Computed properties of LaVN2 (P3121)

The starting structure is a calculated one from the Alexandria database (agm005743255).

We optimised the atoms and lattice with plane-wave PBEsol in our DFT code, keeping the symmetry. We then ran the hybrid HSE06 (our DFT code) and the hybrid HSE12s (our DFT code) on the result. For comparison we relaxed it with the machine-learned potential PET-OMat-S.

Computing times, on virtual CPUs of a shared AMD EPYC server
Method | k-points | One run
PBEsol (our DFT code) | 6×6×5 | 30 s on 1 CPU
r2SCAN (VASP) | 6×6×5 | not given
HSE06 (our DFT code) | 6×6×5 | 70 s on 4 CPUs
HSE12s (our DFT code) | 6×6×5 | 89 s on 4 CPUs
PET-OMat-S | n/a | under 1 s on 1 CPU
PBEsol+DMFT (w2dynamics) | 8×8×6 | not given
One run is the wall time to compute the 12-atom cell from scratch, at fixed geometry with those k-points, plus any analysis of its bands, orbitals and charges, which differs between methods. DMFT's k-points and times are for primitive cells, which can have fewer atoms, and one run covers its bands and all the iterations of its loop.

HSE06 tends to make a metal's bands too wide and its moments too large, so a GGA is often nearer to measurement. HSE12s tends to make a metal's bands too wide and its moments too large, so a GGA is often nearer to measurement. HSE12s is a refit of the screened hybrid HSE06, with more exact exchange of half the range. The density of states is a broadened average over interpolated bands, and can be 20% or more from the value at the Fermi level itself.

Formation energy (eV/atom): PBEsol gives −1.327, PET-OMat-S gives −1.269
Volume per atom (Å³): PBEsol gives 14.52, PET-OMat-S gives 15.03
Bulk modulus (GPa): PBEsol gives 148, PET-OMat-S gives 128
Density of states within 0.4 eV of E_F (states/eV per atom): PBEsol gives 0.61, HSE06 gives 0.44, HSE12s gives 0.45
Shear modulus (GPa): PBEsol gives 60, PET-OMat-S gives 56
Debye temperature from elasticity (K): PBEsol gives 423, PET-OMat-S gives 412
Highest phonon at Γ (cm⁻¹): PBEsol gives 774, PET-OMat-S gives 740

It has no band gap in PBEsol. It has none in HSE06 or HSE12s either. Dynamical mean-field theory (PBEsol+DMFT in w2dynamics; U = 5.8 eV and J = 0.64 eV on V d; a static U of 6 eV on N p; no 4f states) describes the paramagnet at 600 K. Such results depend on U and J, and some true Mott insulators stay metals. The paramagnet is a Fermi liquid. It has a mass enhancement of 1.2 and no large unscreened d moment.

At 0 K, PBEsol finds no imaginary vibration at the zone centre.

The crystal is trigonal (P3121). Its primitive cell in POSCAR format:
LaVN2
1.0
2.766 -4.7908 0
2.766 4.7908 0
0 0 6.5746
N V La
6 3 3
Direct
0.4639 0.1397 0.9772
0.8603 0.3242 0.3105
0.6758 0.5361 0.6439
0.5361 0.6758 0.0228
0.1397 0.4639 0.6895
0.3242 0.8603 0.3561
0.3952 0.3951 0.8333
0.6049 0 0.1667
0 0.6048 0.5
0.3426 0.3426 0.3333
0.6574 0 0.6667
0 0.6574 0